Crystal record: Co6BSiGe (P-6)

Co6BSiGe was derived from Co6BSi2 (P-62m) by replacing 50% of the Si by Ge in an ordered pattern.

Structure relaxed by PBEsol in the program VASP. Also run on that structure: MGGAC (VASP). Relaxed separately: the machine-learned potential SevenNet-0.

Computing times, on virtual CPUs of a shared Intel Xeon server
Method | k-points | One run
PBEsol (VASP) | 6×6×12 | not given
MGGAC (VASP) | 6×6×12 | not given
r2SCAN (GPAW) | 6×6×12 | 9.4 min on 8 CPUs
SevenNet-0 | n/a | under 1 s on 1 CPU
PBEsol+DMFT (w2dynamics) | 18×8×8 | not given
One run is the wall time to compute the 9-atom cell from scratch, at fixed geometry with those k-points, plus any analysis of its bands, orbitals and charges, which differs between methods. DMFT's k-points and times are for primitive cells, which can have fewer atoms, and one run covers its bands and all the iterations of its loop.

The anisotropy is the energy with the spins across an axis, as a mean over such directions, less that with them along it. Here that axis is the crystal's main axis of symmetry. It is the spin-orbit part alone, with no dipolar or shape energy, for a perfectly ordered crystal at 0 K, from the magnetic force theorem on a finer k-mesh than the one listed (in the first method, 12×12×24). In tests on 17 metals, PBEsol gave the measured sign for 16, but came within a factor of two for only 10. MGGAC is a meta-GGA whose exchange comes from a model hole and depends on the kinetic energy density alone. Bulk Co6BSiGe was computed with parallel spins. At its relaxed geometry under PBEsol, one antiparallel start ends within 15 meV per magnetic atom, so the true order is left open.

The crystal is hexagonal (P-6). Its primitive cell in POSCAR format:
Co6BSiGe
1.0
6.2761 0 0
-3.1381 5.4353 0
0 0 2.6535
B Ge Si Co
1 1 1 6
Direct
0 0 0.5
0.6667 0.3333 0
0.3333 0.6667 0
0.001 0.7582 0
0.7572 0.999 0
0.2418 0.2428 0
0.0096 0.3916 0.5
0.382 0.9904 0.5
0.6084 0.618 0.5

Property | PBEsol | SevenNet-0 | MGGAC
Formation energy (eV/atom) | −0.303 | −0.330 | n/a
Spin moment per atom (μB) | 0.52 | n/a | 0.82
Volume per atom (Å³) | 10.06 | 10.51 | n/a
Magnetocrystalline anisotropy (positive for an easy axis), in meV/atom | 0.012 | n/a | n/a

It has no band gap in PBEsol, and the states at the Fermi level are mainly Co d. Dynamical mean-field theory (PBEsol+DMFT in w2dynamics; U = 7.3 eV and J = 0.88 eV on Co d) describes the paramagnet at 600 K. Such results depend on U and J. The paramagnet is a Fermi liquid. It has a mass enhancement of 1.7 and no large unscreened d moment.

At 0 K, SevenNet-0 finds no imaginary vibration in a supercell of 18 atoms.